Relaxed structures: CaAuAs

In CaAuAs, every Au atom was replaced by Ag or In. Each began in the structure of CaAuAs, and the atoms and the lattice relaxed within its symmetry.

CaAuAs (P63/mmc), relaxed in PBEsol (VASP):
{"group": "P6_3/mmc", "cell": {"a": 4.385, "c": 7.86}, "sites": [["As", "2c", "1/3", "2/3", 0.25], ["Au", "2d", "1/3", "2/3", 0.75], ["Ca", "2a", 0, 0, 0]]}

CaAuAs (P63/mmc), relaxed in PBE (CP2K):
{"group": "P6_3/mmc", "cell": {"a": 4.45, "c": 8.095}, "sites": [["As", "2c", "1/3", "2/3", 0.25], ["Au", "2d", "1/3", "2/3", 0.75], ["Ca", "2a", 0, 0, 0]]}

CaAgAs (P63/mmc), relaxed in PBEsol (VASP):
{"group": "P6_3/mmc", "cell": {"a": 4.423, "c": 7.682}, "sites": [["Ag", "2d", "1/3", "2/3", 0.75], ["As", "2c", "1/3", "2/3", 0.25], ["Ca", "2a", 0, 0, 0]]}

CaAgAs (P63/mmc), relaxed in PBE (CP2K):
{"group": "P6_3/mmc", "cell": {"a": 4.497, "c": 7.916}, "sites": [["Ag", "2d", "1/3", "2/3", 0.75], ["As", "2c", "1/3", "2/3", 0.25], ["Ca", "2a", 0, 0, 0]]}

CaInAs (P63/mmc), unstable to distortion according to a learned potential, relaxed in r2SCAN (VASP):
{"group": "P6_3/mmc", "cell": {"a": 5.041, "c": 6.99}, "sites": [["As", "2c", "1/3", "2/3", 0.25], ["Ca", "2a", 0, 0, 0], ["In", "2d", "1/3", "2/3", 0.75]]}

CaInAs (P63/mmc), unstable to distortion according to a learned potential, relaxed in PBE (CP2K):
{"group": "P6_3/mmc", "cell": {"a": 5.098, "c": 7.036}, "sites": [["As", "2c", "1/3", "2/3", 0.25], ["Ca", "2a", 0, 0, 0], ["In", "2d", "1/3", "2/3", 0.75]]}

CaAgAs (P63/mmc), held on the lattice of CaAuAs, relaxed in PBEsol (VASP):
{"group": "P6_3/mmc", "cell": {"a": 4.387, "c": 7.853}, "sites": [["Ag", "2d", "1/3", "2/3", 0.75], ["As", "2c", "1/3", "2/3", 0.25], ["Ca", "2a", 0, 0, 0]]}

CaAgAs (P63/mmc), held on the lattice of CaAuAs, relaxed in r2SCAN (VASP):
{"group": "P6_3/mmc", "cell": {"a": 4.413, "c": 7.981}, "sites": [["Ag", "2d", "1/3", "2/3", 0.75], ["As", "2c", "1/3", "2/3", 0.25], ["Ca", "2a", 0, 0, 0]]}

CaAgAs (P63/mmc), held on the lattice of CaAuAs, relaxed in PBE (CP2K):
{"group": "P6_3/mmc", "cell": {"a": 4.452, "c": 8.089}, "sites": [["Ag", "2d", "1/3", "2/3", 0.75], ["As", "2c", "1/3", "2/3", 0.25], ["Ca", "2a", 0, 0, 0]]}
